BiRu2AsO6 (R3)

The starting structure is that of BiFeO3 (R3c), with half of the Bi replaced by As and Fe replaced by Ru in one ordered arrangement.

PBEsol: plane-wave DFT (VASP), gave the structure
MACE-MPA-0: machine-learned potential, relaxed for itself

Computing times, on virtual CPUs of a shared server
Method | k-points | One run
PBEsol (VASP) | 6×6×6 | 2.9 min on 1 CPU
MACE-MPA-0 | n/a | under 1 s on 1 CPU
One run is the wall time to compute the 10-atom cell from scratch, at fixed geometry with those k-points, plus any analysis of its bands, orbitals and charges, which differs between methods.

data_BiRu2AsO6
_symmetry_space_group_name_H-M 'R3'
_symmetry_Int_Tables_number 146
_cell_length_a 5.625
_cell_length_b 5.625
_cell_length_c 12.643
_cell_angle_alpha 90
_cell_angle_beta 90
_cell_angle_gamma 120
loop_
_atom_site_label
_atom_site_fract_x
_atom_site_fract_y
_atom_site_fract_z
O1 0.2886 0.2317 0.117
O2 0.0759 0.3624 0.2892
As1 0 0 0.0113
Ru1 0 0 0.2317
Ru2 0 0 0.7177
Bi1 0 0 0.4748

Bi has 6 O at 2.35 to 2.46 Å; As has 6 O at 2.00 to 2.33 Å; Ru has 6 O at 2.00 to 2.08 Å.

Formation energy (eV/atom): PBEsol gives −0.939, MACE-MPA-0 gives −1.020
Volume per atom (Å³): PBEsol gives 11.55, MACE-MPA-0 gives 12.79
Bulk modulus (GPa): MACE-MPA-0 gives 90
Highest TO phonon at Γ (cm⁻¹): PBEsol gives 599, MACE-MPA-0 gives 519

It has no band gap in PBEsol.

At 0 K, PBEsol finds no imaginary vibration at the zone centre.